Orthorhombic AlNb2C2 from first principles

AlNb2C2 was built from ZrNb2C2 (Immm) by replacing Zr by Al.

The geometry is from r2SCAN (our DFT code, 500 eV cutoff) under symmetry constraints. Values from PBEsol (our DFT code), the hybrid HSEsol+SOC (our DFT code) and the machine-learned potential MACE-MPA-0 follow a separate relaxation.

Computing times, on virtual CPUs of a shared AMD EPYC server
Method | k-points | One run
r2SCAN (our DFT code) | 13×13×13 | 82 s on 1 CPU
PBEsol (our DFT code) | 13×13×13 | 57 s on 1 CPU
r2SCAN+SOC (our DFT code) | 13×13×13 | 80 s on 2 CPUs
MS1 (VASP) | 13×13×13 | not given
HSE06 (our DFT code) | 11×11×11 | 36 s on 6 CPUs
HSEsol+SOC (our DFT code) | 11×11×11 | 1.9 min on 16 CPUs
MACE-MPA-0 | n/a | under 1 s on 1 CPU
PBEsol+DMFT (w2dynamics) | 12×12×12 | not given
One run is the wall time to compute the 5-atom cell from scratch, at fixed geometry with those k-points, plus any analysis of its bands, orbitals and charges, which differs between methods. DMFT's k-points and times are for primitive cells, which can have fewer atoms, and one run covers its bands and all the iterations of its loop.

A machine-learned potential finds that this structure, once disturbed, distorts and gains at least 7 meV per atom. The formation energy's elemental references include diamond-cubic C. HSEsol+SOC tends to make a metal's bands too wide and its moments too large, so a GGA is often nearer to measurement. HSEsol is HSE06's screened hybrid on PBEsol in place of PBE. The density of states is a broadened average over interpolated bands, and can be 20% or more from the value at the Fermi level itself.

{"space_group": "Immm (No. 71)", "abc_angstrom": [3.141, 4.388, 8.995], "angles": [90, 90, 90], "sites": [["C", "4j", 0.5, 0, 0.1608], ["Al", "2a", 0, 0, 0], ["Nb", "4i", 0, 0, 0.3266]]}

At 0 K, r2SCAN finds no imaginary vibration at the zone centre, though PBEsol finds almost no stiffness against one strain.

Method | Formation energy (eV/atom) | Volume per atom (Å³) | Density of states at E_F (states/eV per atom) | Highest phonon at Γ (cm⁻¹)
r2SCAN | −0.313 | 12.40 | 0.41 | 625
PBEsol | −0.268 | 12.21 | 0.43 | 635
HSEsol+SOC | n/a | 12.07 | 0.34 | n/a
MACE-MPA-0 | −0.230 | 12.47 | n/a | 558

It has no band gap in r2SCAN, and the states at the Fermi level are mainly Nb d. It has none in HSE06 or HSEsol+SOC either. Dynamical mean-field theory (PBEsol+DMFT in w2dynamics; U = 3 eV and J = 0.48 eV on Nb d) describes the paramagnet at 600 K. Such results depend on U and J. The paramagnet is a Fermi liquid. It has a mass enhancement of 1.1 and no large unscreened d moment.